Crystal record: Ta2VO6 (Cmmm)

This crystal was derived from Ta2VO6 (P42/mnm) by rearranging the V and Ta atoms into a pattern of space group Cmmm.

How was it computed?
We optimised the atoms and lattice with plane-wave PBE in VASP, keeping the symmetry. For comparison we relaxed it with the machine-learned potential PET-OMat-S.

Computing times, on virtual CPUs of a shared server
Method | k-points | One run
PBE (VASP) | 6×6×4 | 3.5 min on 16 CPUs
PET-OMat-S | n/a | under 1 s on 1 CPU
One run is the wall time to compute the 18-atom cell from scratch, at fixed geometry with those k-points, plus any analysis of its bands, orbitals and charges, which differs between methods.

PBE often misses the gap of magnetic compounds like this one. Bulk Ta2VO6 (Cmmm order) was computed with parallel spins. At its relaxed geometry under PBE, one antiparallel start ends within 15 meV per magnetic atom, so the true order is left open.

What does the calculation predict?
Formation energy (eV/atom): PBE gives −2.625
Spin moment per atom (μB): PBE gives 0.28
Volume per atom (Å³): PBE gives 11.60, PET-OMat-S gives 11.98
Bulk modulus (GPa): PET-OMat-S gives 183

It has no band gap in PBE, and the states at the Fermi level are mainly V d and Ta d.

What is known of its stability?
At 0 K, PET-OMat-S finds no imaginary vibration in a supercell of 72 atoms. In PBE another ordering, of space group P42/mnm, lies 29 meV/atom lower.

Where are the atoms?
The crystal is orthorhombic (Cmmm). Its primitive cell in fractional coordinates:
a, b, c = 4.786, 4.786, 9.121 Å; α, β, γ = 90°, 90°, 89.29°
O 0.3064 0.3064 0.9961
O 0.2092 0.8078 0.5059
O 0.8078 0.2092 0.5059
O 0.7105 0.7105 0.9961
O 0.7084 0.7084 0.6667
O 0.3085 0.3085 0.6667
O 0.7105 0.7105 0.3372
O 0.2127 0.8043 0.1667
O 0.8043 0.2127 0.1667
O 0.8078 0.2092 0.8275
O 0.3064 0.3064 0.3372
O 0.2092 0.8078 0.8275
V 0.0085 0.0085 0.0092
V 0.0085 0.0085 0.3242
Ta 0.5085 0.5085 0.4902
Ta 0.5085 0.5085 0.8431
Ta 0.5085 0.5085 0.1667
Ta 0.0085 0.0085 0.6667